Relaxed structures: KAuCl2

In KAuCl2, a fraction x of the Cl atoms was replaced by I. Every composition used one cell of 8 atoms with 4 of these sites, and the atoms and the lattice relaxed.

KAuCl2 (C2/m), relaxed in MS-B86bl (VASP):
{"group": "C2/m", "cell": {"a": 9.078, "b": 5.242, "c": 7.882, "beta": 112.53}, "sites": [["Au", "2d", 0, 0.5, 0.5], ["Cl", "4i", 0.1039, 0.5, 0.8113], ["K", "2a", 0, 0, 0]]}

KAuCl2 (C2/m), relaxed in optB88-vdW (CP2K):
{"group": "C2/m", "cell": {"a": 8.269, "b": 4.772, "c": 7.903, "beta": 110.43}, "sites": [["Au", "2d", 0, 0.5, 0.5], ["Cl", "4i", 0.1034, 0.5, 0.8102], ["K", "2a", 0, 0, 0]]}

K2Au2ICl3 (Cm), relaxed in r2SCAN (our DFT code):
{"group": "Cm", "cell": {"a": 13.848, "b": 5.316, "c": 7.934, "beta": 97.07}, "sites": [["Au", "2a", 0.2365, 0.5, 0.7651], ["Au", "2a", 0.2557, 0, 0.2506], ["Cl", "2a", 0.1, 0.5, 0.9034], ["Cl", "2a", 0.1126, 0, 0.3674], ["Cl", "2a", 0.398, 0, 0.1329], ["I", "2a", 0.3744, 0.5, 0.583], ["K", "2a", 0.0286, 0.5, 0.4915], ["K", "2a", 0.4943, 0.5, 0.006]]}

KAuICl (Cm), relaxed in PBEsol (our DFT code):
{"group": "Cm", "cell": {"a": 9.037, "b": 5.218, "c": 8.124, "beta": 111.78}, "sites": [["Au", "2a", 0.4911, 0, 0.4733], ["Cl", "2a", 0.3904, 0, 0.1711], ["I", "2a", 0.1021, 0.5, 0.8064], ["K", "2a", 0.0164, 0, 0.0493]]}

KAuICl (Cm), relaxed in r2SCAN (our DFT code):
{"group": "Cm", "cell": {"a": 8.919, "b": 5.149, "c": 8.355, "beta": 110.83}, "sites": [["Au", "2a", 0.4916, 0, 0.4747], ["Cl", "2a", 0.3931, 0, 0.1795], ["I", "2a", 0.0996, 0.5, 0.7985], ["K", "2a", 0.0157, 0, 0.0473]]}

KAuICl (Cm), relaxed in MS-B86bl (VASP):
{"group": "Cm", "cell": {"a": 9.574, "b": 5.529, "c": 8.437, "beta": 112.27}, "sites": [["Au", "2a", 0.0081, 0.5, 0.5244], ["Cl", "2a", 0.1061, 0.5, 0.8188], ["I", "2a", 0.401, 0, 0.2023], ["K", "2a", 0.4848, 0.5, 0.9545]]}

KAuI2 (C2/m), relaxed in PBEsol (our DFT code):
{"group": "C2/m", "cell": {"a": 9.777, "b": 5.647, "c": 8.519, "beta": 112.54}, "sites": [["Au", "2d", 0, 0.5, 0.5], ["I", "4i", 0.1073, 0.5, 0.8225], ["K", "2a", 0, 0, 0]]}

KAuI2 (C2/m), relaxed in r2SCAN (our DFT code):
{"group": "C2/m", "cell": {"a": 9.604, "b": 5.549, "c": 8.839, "beta": 111.31}, "sites": [["Au", "2d", 0, 0.5, 0.5], ["I", "4i", 0.1032, 0.5, 0.8105], ["K", "2a", 0, 0, 0]]}
